Relaxed structures: Pb3TiZr2O9

Hydrostatic pressure was applied to Pb3TiZr2O9. The atoms and the lattice relaxed at each pressure.

Pb3TiZr2O9 (Cmmm), unstable to distortion according to a learned potential, relaxed in r2SCAN+rVV10 (VASP):
{"group": "Cmmm", "cell": {"a": 5.773, "b": 17.439, "c": 4.047}, "sites": [["O", "2d", 0, 0, 0.5], ["O", "4e", 0.25, 0.25, 0], ["O", "4j", 0, 0.3511, 0.5], ["O", "8p", 0.2338, 0.0799, 0], ["Pb", "2c", 0, 0.5, 0.5], ["Pb", "4j", 0, 0.1453, 0.5], ["Ti", "2a", 0, 0, 0], ["Zr", "4i", 0, 0.3315, 0]]}

Pb3TiZr2O9 (Cmmm), unstable to distortion according to a learned potential, relaxed in LDA (CP2K):
{"group": "Cmmm", "cell": {"a": 5.723, "b": 17.266, "c": 4.009}, "sites": [["O", "2d", 0, 0, 0.5], ["O", "4e", 0.25, 0.25, 0], ["O", "4j", 0, 0.3519, 0.5], ["O", "8p", 0.2335, 0.08, 0], ["Pb", "2c", 0, 0.5, 0.5], ["Pb", "4j", 0, 0.1454, 0.5], ["Ti", "2a", 0, 0, 0], ["Zr", "4i", 0, 0.3318, 0]]}

Pb3TiZr2O9 (Cmmm), at 3 GPa, relaxed in r2SCAN (VASP):
{"group": "Cmmm", "cell": {"a": 5.766, "b": 17.379, "c": 4.05}, "sites": [["O", "2d", 0, 0, 0.5], ["O", "4e", 0.25, 0.25, 0], ["O", "4j", 0, 0.3498, 0.5], ["O", "8p", 0.2342, 0.08, 0], ["Pb", "2c", 0, 0.5, 0.5], ["Pb", "4j", 0, 0.1473, 0.5], ["Ti", "2a", 0, 0, 0], ["Zr", "4i", 0, 0.3319, 0]]}

Pb3TiZr2O9 (Cmmm), at 3 GPa, relaxed in PBEsol (VASP):
{"group": "Cmmm", "cell": {"a": 5.737, "b": 17.325, "c": 4.027}, "sites": [["O", "2d", 0, 0, 0.5], ["O", "4e", 0.25, 0.25, 0], ["O", "4j", 0, 0.3507, 0.5], ["O", "8p", 0.2344, 0.08, 0], ["Pb", "2c", 0, 0.5, 0.5], ["Pb", "4j", 0, 0.1471, 0.5], ["Ti", "2a", 0, 0, 0], ["Zr", "4i", 0, 0.332, 0]]}

Pb3TiZr2O9 (Cmmm), at 3 GPa, relaxed in r2SCAN+rVV10 (VASP):
{"group": "Cmmm", "cell": {"a": 5.74, "b": 17.338, "c": 4.024}, "sites": [["O", "2d", 0, 0, 0.5], ["O", "4e", 0.25, 0.25, 0], ["O", "4j", 0, 0.3511, 0.5], ["O", "8p", 0.2342, 0.08, 0], ["Pb", "2c", 0, 0.5, 0.5], ["Pb", "4j", 0, 0.1465, 0.5], ["Ti", "2a", 0, 0, 0], ["Zr", "4i", 0, 0.3319, 0]]}

Pb3TiZr2O9 (Cmmm), at 3 GPa, relaxed in LDA (CP2K):
{"group": "Cmmm", "cell": {"a": 5.692, "b": 17.173, "c": 3.987}, "sites": [["O", "2d", 0, 0, 0.5], ["O", "4e", 0.25, 0.25, 0], ["O", "4j", 0, 0.3521, 0.5], ["O", "8p", 0.2337, 0.0801, 0], ["Pb", "2c", 0, 0.5, 0.5], ["Pb", "4j", 0, 0.1465, 0.5], ["Ti", "2a", 0, 0, 0], ["Zr", "4i", 0, 0.3321, 0]]}

Pb3TiZr2O9 (Cmmm), at 6 GPa, relaxed in r2SCAN (VASP):
{"group": "Cmmm", "cell": {"a": 5.735, "b": 17.283, "c": 4.029}, "sites": [["O", "2d", 0, 0, 0.5], ["O", "4e", 0.25, 0.25, 0], ["O", "4j", 0, 0.3498, 0.5], ["O", "8p", 0.2345, 0.08, 0], ["Pb", "2c", 0, 0.5, 0.5], ["Pb", "4j", 0, 0.1484, 0.5], ["Ti", "2a", 0, 0, 0], ["Zr", "4i", 0, 0.3322, 0]]}

Pb3TiZr2O9 (Cmmm), at 6 GPa, relaxed in PBEsol (VASP):
{"group": "Cmmm", "cell": {"a": 5.705, "b": 17.23, "c": 4.005}, "sites": [["O", "2d", 0, 0, 0.5], ["O", "4e", 0.25, 0.25, 0], ["O", "4j", 0, 0.3508, 0.5], ["O", "8p", 0.2346, 0.0801, 0], ["Pb", "2c", 0, 0.5, 0.5], ["Pb", "4j", 0, 0.1482, 0.5], ["Ti", "2a", 0, 0, 0], ["Zr", "4i", 0, 0.3323, 0]]}

Pb3TiZr2O9 (Cmmm), at 6 GPa, relaxed in r2SCAN+rVV10 (VASP):
{"group": "Cmmm", "cell": {"a": 5.709, "b": 17.246, "c": 4.004}, "sites": [["O", "2d", 0, 0, 0.5], ["O", "4e", 0.25, 0.25, 0], ["O", "4j", 0, 0.3512, 0.5], ["O", "8p", 0.2345, 0.0801, 0], ["Pb", "2c", 0, 0.5, 0.5], ["Pb", "4j", 0, 0.1475, 0.5], ["Ti", "2a", 0, 0, 0], ["Zr", "4i", 0, 0.3321, 0]]}

Pb3TiZr2O9 (Cmmm), at 6 GPa, relaxed in LDA (CP2K):
{"group": "Cmmm", "cell": {"a": 5.663, "b": 17.087, "c": 3.966}, "sites": [["O", "2d", 0, 0, 0.5], ["O", "4e", 0.25, 0.25, 0], ["O", "4j", 0, 0.3522, 0.5], ["O", "8p", 0.234, 0.0802, 0], ["Pb", "2c", 0, 0.5, 0.5], ["Pb", "4j", 0, 0.1474, 0.5], ["Ti", "2a", 0, 0, 0], ["Zr", "4i", 0, 0.3323, 0]]}

Pb3TiZr2O9 (Cmmm), at 12 GPa, relaxed in r2SCAN (VASP):
{"group": "Cmmm", "cell": {"a": 5.678, "b": 17.116, "c": 3.99}, "sites": [["O", "2d", 0, 0, 0.5], ["O", "4e", 0.25, 0.25, 0], ["O", "4j", 0, 0.3499, 0.5], ["O", "8p", 0.2349, 0.0802, 0], ["Pb", "2c", 0, 0.5, 0.5], ["Pb", "4j", 0, 0.1501, 0.5], ["Ti", "2a", 0, 0, 0], ["Zr", "4i", 0, 0.3326, 0]]}

Pb3TiZr2O9 (Cmmm), at 12 GPa, relaxed in PBEsol (VASP):
{"group": "Cmmm", "cell": {"a": 5.649, "b": 17.066, "c": 3.964}, "sites": [["O", "2d", 0, 0, 0.5], ["O", "4e", 0.25, 0.25, 0], ["O", "4j", 0, 0.3511, 0.5], ["O", "8p", 0.235, 0.0802, 0], ["Pb", "2c", 0, 0.5, 0.5], ["Pb", "4j", 0, 0.1499, 0.5], ["Ti", "2a", 0, 0, 0], ["Zr", "4i", 0, 0.3327, 0]]}

Pb3TiZr2O9 (Cmmm), at 12 GPa, relaxed in r2SCAN+rVV10 (VASP):
{"group": "Cmmm", "cell": {"a": 5.654, "b": 17.086, "c": 3.965}, "sites": [["O", "2d", 0, 0, 0.5], ["O", "4e", 0.25, 0.25, 0], ["O", "4j", 0, 0.3513, 0.5], ["O", "8p", 0.2349, 0.0802, 0], ["Pb", "2c", 0, 0.5, 0.5], ["Pb", "4j", 0, 0.1492, 0.5], ["Ti", "2a", 0, 0, 0], ["Zr", "4i", 0, 0.3325, 0]]}

Pb3TiZr2O9 (Cmmm), at 12 GPa, relaxed in LDA (CP2K):
{"group": "Cmmm", "cell": {"a": 5.61, "b": 16.936, "c": 3.928}, "sites": [["O", "2d", 0, 0, 0.5], ["O", "4e", 0.25, 0.25, 0], ["O", "4j", 0, 0.3525, 0.5], ["O", "8p", 0.2343, 0.0803, 0], ["Pb", "2c", 0, 0.5, 0.5], ["Pb", "4j", 0, 0.149, 0.5], ["Ti", "2a", 0, 0, 0], ["Zr", "4i", 0, 0.3326, 0]]}
